Tetragonal Ho2Cr2O7 from first principles

The starting structure is that of Sm2Mo2O7 (Fd-3m), with Sm replaced by Ho, and Mo replaced by Cr.

VASP relaxed the atoms and the lattice in PBE+U, with PBE PAW potentials (O, Cr_pv, Ho_3), a 520 eV cutoff, Gaussian smearing of 0.05 eV, U = 3.7 eV on Cr d and 4×4×4 k-points along the computed cell's own vectors. r2SCAN was run once at that geometry, with no U, from the same starting spins. Its potential for Cr has the 3p shell in the core. The spins are collinear and spin–orbit coupling is left out, so no moment has an orbital part. An atom's moment is the part within a sphere round it, so the atoms' moments needn't add up to the cell's. In a test, such moments on V to Ni lay typically 0.2 to 0.4 μB from measured ordered moments. In a test, a search of spin orders like the one below ended with antiparallel spins for three in four known antiferromagnets, and with parallel ones for seven in eight ferromagnets.

Computing times, on virtual CPUs of a shared Intel Xeon server
Method | k-points | Work | Runs | Total CPU time
PBE+U (VASP) | 4×4×4 | 1 cell of 22 atoms, relaxed | 22 | 30 h
r2SCAN (VASP) | 4×4×4 | 1 cell of 22 atoms, fixed geometry | 1 | 2.5 h
A total includes any relaxation, mostly from another method's geometry, and further runs for band edges, spin states, other properties or references, whose cells and meshes can differ.

The 4f electrons of Ho are frozen in the core, as in Ho³⁺, so no computed moment includes theirs. By Hund's rules the free ion has 10 μB, from spin and orbit together, and a crystal's field can lower that. The PBE+U formation energy is against the pure elements, each relaxed by the same method but with no U on Cr. It includes the fitted corrections of Wang et al. (2021) that the Materials Project uses: −0.687 eV for each O and −1.999 eV for each Cr. In a test on known compounds, such values lay typically 0.05 eV per atom from measured enthalpies, and over 0.18 in one case of ten. It doesn't show whether the crystal is stable against other compounds.

The crystal is tetragonal, I41/a (No. 88, origin choice 1), with a = 7.091 Å, c = 10.014 Å. These and the sites are of the conventional cell, and the computed one has 22 atoms.

Element | Site | Position | Spin moment in PBE+U, without the 4f electrons of Ho (μB) | Spin moment in r2SCAN, without the 4f electrons of Ho (μB)
O | 16f | 0.2054, 0.2042, 0.0057 | −0.07 | −0.06
O | 8e | 0, 0, 0.2056 | −0.06 | −0.05
O | 4b | 0, 0, 1/2 | 0.00 | 0.00
Cr | 8c | 0, 1/4, 0.1250 | 2.17 | 2.14
Ho | 8d | 1/4, 0, 0.3750 | 0.01 | 0.02

Property | Method and value
Net spin moment of the 22-atom cell, without the 4f electrons of Ho | PBE+U gives 8.00 μB, r2SCAN gives 8.00 μB
Formation energy | PBE+U gives −2.979 eV/atom
Volume | PBE+U gives 11.44 Å³ per atom

In PBE+U the state given has parallel spins, and a gap at the computed k-points. Its spins started with sizes of 4 μB on Cr. The crystal was first relaxed from a start with parallel spins, and two other patterns of signs were then tried at that geometry. The first state was taken further. The nearest other had antiparallel spins that don't cancel, with a net moment of 4.13 μB for this cell, and lay 101 meV per atom of Cr above it. An order that wasn't tried may lie lower. While the symmetry was kept, the lowest of these states had partly filled d levels and no gap. So it was relaxed again with no symmetry, which lets the d orbitals fill otherwise. That lowered it by 39 meV per atom, and gave the structure and values here. The orders weren't compared again. Any distortions of under 0.02 Å were then averaged out. The crystal started in the space group Fd-3m and ended in I41/a. That change may belong to this one state at 0 K, and need not be seen in a sample.